Relaxed structures: CuAlSe2

The amount of Ni in CuAlSe2 was varied, by putting it in place of one Cu atom in cells of 40 and 16 atoms. In each cell the atoms and the lattice relaxed.

Ni substituting for Cu in CuAlSe2 (I-42d), 10% Ni, spin-polarized, relaxed in HSE06:
{"group": "I-4", "cell": {"a": 12.635, "c": 10.994}, "sites": [["Al", "2a", 0, 0, 0], ["Al", "2d", 0, 0.5, 0.75], ["Al", "8g", 0.0998, 0.7999, 0.2516], ["Al", "8g", 0.1008, 0.3021, 0.5005], ["Cu", "2c", 0, 0.5, 0.25], ["Cu", "8g", 0.0998, 0.8011, 0.7479], ["Cu", "8g", 0.1005, 0.2989, 0.9993], ["Ni", "2b", 0, 0, 0.5], ["Se", "8g", 0.0473, 0.6482, 0.6248], ["Se", "8g", 0.0486, 0.1538, 0.3782], ["Se", "8g", 0.0514, 0.1466, 0.8738], ["Se", "8g", 0.0514, 0.6522, 0.1255], ["Se", "8g", 0.2477, 0.2497, 0.6256]]}

Ni substituting for Cu in CuAlSe2 (I-42d), 10% Ni, spin-polarized, relaxed in PBEsol:
{"group": "I-4", "cell": {"a": 12.443, "c": 10.96}, "sites": [["Al", "2a", 0, 0, 0], ["Al", "2d", 0, 0.5, 0.75], ["Al", "8g", 0.0991, 0.8002, 0.2529], ["Al", "8g", 0.1016, 0.3024, 0.5005], ["Cu", "2c", 0, 0.5, 0.25], ["Cu", "8g", 0.1, 0.8025, 0.7466], ["Cu", "8g", 0.1004, 0.2988, 0.9986], ["Ni", "2b", 0, 0, 0.5], ["Se", "8g", 0.0472, 0.6507, 0.1259], ["Se", "8g", 0.0495, 0.1501, 0.8732], ["Se", "8g", 0.0502, 0.1484, 0.3815], ["Se", "8g", 0.0509, 0.6504, 0.6248], ["Se", "8g", 0.2477, 0.248, 0.1261]]}

Ni substituting for Cu in CuAlSe2 (I-42d), 10% Ni, spin-polarized, relaxed in r2SCAN:
{"group": "I-4", "cell": {"a": 12.538, "c": 10.985}, "sites": [["Al", "2a", 0, 0, 0], ["Al", "2d", 0, 0.5, 0.75], ["Al", "8g", 0.0996, 0.8, 0.252], ["Al", "8g", 0.1011, 0.3023, 0.5006], ["Cu", "2c", 0, 0.5, 0.25], ["Cu", "8g", 0.0999, 0.8017, 0.7472], ["Cu", "8g", 0.1005, 0.2988, 0.999], ["Ni", "2b", 0, 0, 0.5], ["Se", "8g", 0.049, 0.6491, 0.6247], ["Se", "8g", 0.0493, 0.1517, 0.3795], ["Se", "8g", 0.0495, 0.6516, 0.1257], ["Se", "8g", 0.0505, 0.1482, 0.8735], ["Se", "8g", 0.2492, 0.7497, 0.8742]]}

Ni substituting for Cu in CuAlSe2 (I-42d), 25% Ni, spin-polarized, relaxed in HSE06:
16
Lattice="-2.8337 -2.8333 -5.4611 -2.8337 -2.8333 5.4611 -5.6682 5.6673 0" pbc="T T T"
Se -4.3 -1.418 -4.078
Se -7.054 1.414 -4.101
Al -5.668 -2.833 -2.716
Cu -8.502 0.001 -2.72
Se -4.252 -4.21 -1.353
Se -7.083 -1.456 -1.353
Se -4.248 1.457 -1.39
Se -7.088 4.211 -1.39
Cu -5.649 0.001 0
Cu -0.019 -0.001 0
Al -8.497 2.838 0
Al -2.84 2.83 0
Se -4.202 -1.415 1.383
Se -7.116 1.42 1.36
Ni -5.668 -2.833 2.72
Al -8.502 0.001 2.717

Ni substituting for Cu in CuAlSe2 (I-42d), 25% Ni, spin-polarized, relaxed in PBEsol:
16
Lattice="-2.7777 -2.7692 -5.5009 -2.7777 -2.7692 5.5009 -5.5419 5.525 0" pbc="T T T"
Se -4.132 -1.374 -4.093
Se -6.959 1.371 -4.131
Al -5.552 -2.773 -2.742
Cu -8.323 -0.01 -2.743
Se -6.938 -1.376 -1.361
Se -1.415 -1.327 -1.411
Se -4.133 1.321 -1.411
Se -9.708 1.356 -1.361
Al -2.776 -2.751 -0.002
Cu -5.522 -0.008 0.002
Cu -0.026 0.001 0.002
Al -2.773 2.745 -0.002
Se -4.194 -1.402 1.408
Se -6.909 1.378 1.369
Ni -5.552 -2.773 2.726
Al -8.323 -0.01 2.748

Ni substituting for Cu in CuAlSe2 (I-42d), 25% Ni, spin-polarized, relaxed in r2SCAN:
16
Lattice="-2.8115 -2.8136 -5.4479 -2.8115 -2.8136 5.4479 -5.6236 5.6278 0" pbc="T T T"
Se -4.237 -1.404 -4.059
Se -7.027 1.404 -4.093
Al -5.623 -2.814 -2.708
Cu -8.435 0 -2.711
Se -1.417 -1.417 -1.396
Se -4.206 1.417 -1.396
Se -4.22 -4.207 -1.347
Se -7.026 -1.42 -1.347
Al -2.807 -2.809 0.001
Cu -5.594 0.003 -0.002
Cu -0.03 -0.003 -0.002
Al -2.816 2.809 0.001
Se -4.198 -1.409 1.389
Se -7.032 1.41 1.355
Ni -5.623 -2.814 2.71
Al -8.435 0 2.709
